Relaxed structures: Sr3V2O8

In Sr3V2O8, one V atom in 4 was replaced by Ti, Mo or Ta. All runs used one cell of 26 atoms, in which the atoms and the lattice relaxed.

Ti substituting for V in Sr3V2O8 (R-3m), 1 in 4, spin-polarized, relaxed in r2SCAN (VASP):
26
Lattice="5.6447 0 0 -2.8223 -4.8884 0 0 -3.259 -13.4964" pbc="T T T"
O 0 -6.518 -13.275
V 2.822 -4.888 -12.035
O 2.822 -6.508 -11.46
O 1.42 -4.079 -11.46
O 4.225 -4.079 -11.46
Sr 0 -6.518 -10.838
Sr 0 -3.259 -9.434
O -1.359 -5.733 -8.849
O 1.359 -5.733 -8.849
O 2.822 -3.199 -8.849
Ti 2.822 -4.888 -8.208
O 0 -3.259 -6.975
Sr 2.822 -1.629 -6.731
O 2.822 -4.888 -6.416
V 0 -3.259 -5.269
O 0 -4.875 -4.685
O 1.4 -2.451 -4.685
O 4.245 -2.451 -4.685
Sr 2.822 -4.888 -4.037
Sr 2.822 -1.629 -2.659
O -1.403 -4.069 -2.046
O 1.403 -4.069 -2.046
O 0 -1.638 -2.046
V 0 -3.259 -1.472
O 2.822 -1.629 -0.237
Sr 0 0 -0.001

Ti substituting for V in Sr3V2O8 (R-3m), 1 in 4, spin-polarized, relaxed in PBEsol (VASP):
26
Lattice="5.6059 0 0 -2.803 -4.8549 0 0 -3.2366 -13.4179" pbc="T T T"
O 0 -6.473 -13.19
V 2.803 -4.855 -11.962
O 2.803 -6.473 -11.388
O 1.402 -4.046 -11.388
O 4.204 -4.046 -11.388
Sr 0 -6.473 -10.772
Sr 0 -3.237 -9.375
O -1.342 -5.698 -8.802
O 1.342 -5.698 -8.802
O 2.803 -3.168 -8.802
Ti 2.803 -4.855 -8.163
O 0 -3.237 -6.941
Sr 2.803 -1.618 -6.696
O 2.803 -4.855 -6.376
V 0 -3.237 -5.237
O 0 -4.851 -4.652
O 1.398 -2.429 -4.652
O 4.208 -2.429 -4.652
Sr 2.803 -4.855 -4.019
Sr 2.803 -1.618 -2.644
O -1.402 -4.046 -2.038
O 1.402 -4.046 -2.038
O 0 -1.617 -2.038
V 0 -3.237 -1.464
O 2.803 -1.618 -0.242
Sr 0 0 -0.002

Mo substituting for V in Sr3V2O8 (R-3m), 1 in 4, spin-polarized, relaxed in r2SCAN (VASP):
26
Lattice="5.6706 0 0 -2.8353 -4.9109 0 0 -3.2739 -13.4687" pbc="T T T"
O 0 -6.548 -13.246
V 2.835 -4.911 -12.018
O 2.835 -6.532 -11.432
O 1.432 -4.1 -11.432
O 4.239 -4.1 -11.432
Sr 0 -6.548 -10.837
Sr 0 -3.274 -9.447
O -1.358 -5.764 -8.816
O 1.358 -5.764 -8.816
O 2.835 -3.205 -8.816
Mo 2.835 -4.911 -8.177
O 0 -3.274 -6.988
Sr 2.835 -1.637 -6.688
O 2.835 -4.911 -6.376
V 0 -3.274 -5.27
O 0 -4.893 -4.685
O 1.402 -2.464 -4.685
O 4.268 -2.464 -4.685
Sr 2.835 -4.911 -4.009
Sr 2.835 -1.637 -2.664
O -1.407 -4.086 -2.04
O 1.407 -4.086 -2.04
O 0 -1.649 -2.04
V 0 -3.274 -1.471
O 2.835 -1.637 -0.248
Sr -2.835 -4.911 -0.002

Mo substituting for V in Sr3V2O8 (R-3m), 1 in 4, spin-polarized, relaxed in PBEsol (VASP):
26
Lattice="5.6334 0 0 -2.8167 -4.8786 0 0 -3.2524 -13.392" pbc="T T T"
O 0 -6.505 -13.165
V 2.817 -4.879 -11.946
O 2.817 -6.5 -11.354
O 1.413 -4.068 -11.354
O 4.221 -4.068 -11.354
Sr 0 -6.505 -10.793
Sr 0 -3.252 -9.403
O -1.346 -5.727 -8.764
O 1.346 -5.727 -8.764
O 2.817 -3.181 -8.764
Mo 2.817 -4.879 -8.134
O 0 -3.252 -6.964
Sr 2.817 -1.626 -6.625
O 2.817 -4.879 -6.343
V 0 -3.252 -5.245
O 0 -4.872 -4.657
O 1.403 -2.443 -4.657
O 4.231 -2.443 -4.657
Sr 2.817 -4.879 -3.98
Sr 2.817 -1.626 -2.646
O -1.406 -4.064 -2.035
O 1.406 -4.064 -2.035
O 0 -1.628 -2.035
V 0 -3.252 -1.467
O 2.817 -1.626 -0.252
Sr -2.817 -4.879 -0.003
